Relaxed structures: Ta3Mo4

In Ta3Mo4, every Mo atom was replaced by Nb or W. Each began in the structure of Ta3Mo4, and the atoms and the lattice relaxed within its symmetry.

Ta3Nb4 (R3m), relaxed in PBEsol (VASP):
{"group": "R3m", "cell": {"a": 4.637, "c": 19.802}, "sites": [["Nb", "3a", 0, 0, 0.2865], ["Nb", "3a", 0, 0, 0.5727], ["Nb", "3a", 0, 0, 0.7161], ["Nb", "3a", 0, 0, 0.8574], ["Ta", "3a", 0, 0, 0.0016], ["Ta", "3a", 0, 0, 0.1442], ["Ta", "3a", 0, 0, 0.4286]]}

Ta3W4 (R3m), relaxed in PBEsol (VASP):
{"group": "R3m", "cell": {"a": 4.517, "c": 19.485}, "sites": [["Ta", "3a", 0, 0, 0.0001], ["Ta", "3a", 0, 0, 0.572], ["Ta", "3a", 0, 0, 0.8535], ["W", "3a", 0, 0, 0.1423], ["W", "3a", 0, 0, 0.2844], ["W", "3a", 0, 0, 0.4263], ["W", "3a", 0, 0, 0.7144]]}

Ta3Nb4 (R3m), held on the lattice of Ta3Mo4, relaxed in r2SCAN (VASP):
{"group": "R3m", "cell": {"a": 4.528, "c": 19.591}, "sites": [["Nb", "3a", 0, 0, 0.2863], ["Nb", "3a", 0, 0, 0.5727], ["Nb", "3a", 0, 0, 0.716], ["Nb", "3a", 0, 0, 0.8575], ["Ta", "3a", 0, 0, 0.0015], ["Ta", "3a", 0, 0, 0.1444], ["Ta", "3a", 0, 0, 0.4285]]}

Ta3Nb4 (R3m), held on the lattice of Ta3Mo4, relaxed in PBEsol (VASP):
{"group": "R3m", "cell": {"a": 4.501, "c": 19.408}, "sites": [["Nb", "3a", 0, 0, 0.1425], ["Nb", "3a", 0, 0, 0.2841], ["Nb", "3a", 0, 0, 0.4272], ["Nb", "3a", 0, 0, 0.7136], ["Ta", "3a", 0, 0, 0.5714], ["Ta", "3a", 0, 0, 0.8555], ["Ta", "3a", 0, 0, 0.9987]]}
